Sr2RuBiO6 (P4/mmm)

This crystal was built from Sr2RuNbO6 (P4/mmm; itself made from SrRuO3 by substitution) by replacing Nb by Bi.

How was it computed?
Structure relaxed by PBEsol in the program VASP. Relaxed separately: the machine-learned potential MACE-MPA-0.

Computing times, on virtual CPUs of a shared server
Method | k-points | One run
PBEsol (VASP) | 8×8×4 | 5.6 min on 2 CPUs
r2SCAN (VASP) | 8×8×4 | 4 min on 6 CPUs
MACE-MPA-0 | n/a | under 1 s on 1 CPU
One run is the wall time to compute the 10-atom cell from scratch, at fixed geometry with those k-points, plus any analysis of its bands, orbitals and charges, which differs between methods.

A machine-learned potential finds that this structure, once disturbed, distorts and gains at least 98 meV per atom. The density of states is a broadened average over interpolated bands, and can be 20% or more from the value at the Fermi level itself. PBEsol often misses the gap of magnetic compounds like this one. The spins were started parallel, and another order may lie lower.

What does the calculation predict?
Property | PBEsol | MACE-MPA-0
Formation energy (eV/atom) | −1.773 | −1.833
Spin moment per atom (μB) | 0.20 | n/a
Volume per atom (Å³) | 13.94 | 14.82
Density of states at E_F (states/eV per atom) | 0.34 | n/a

It has no band gap in PBEsol, and the states at the Fermi level are mainly Ru d and O p.

What is known of its stability?
At 0 K, MACE-MPA-0 finds it unstable, with imaginary vibration at the zone centre (down to 134i cm⁻¹).

Where are the atoms?
The crystal is tetragonal, P4/mmm (No. 123), with a = 4.088 Å, c = 8.339 Å. Its sites are O 2g (0, 0, 0.238), 2f (0, 1/2, 0), 2e (0, 1/2, 1/2); Sr 2h (1/2, 1/2, 0.221); Bi 1b (0, 0, 1/2); Ru 1a (0, 0, 0).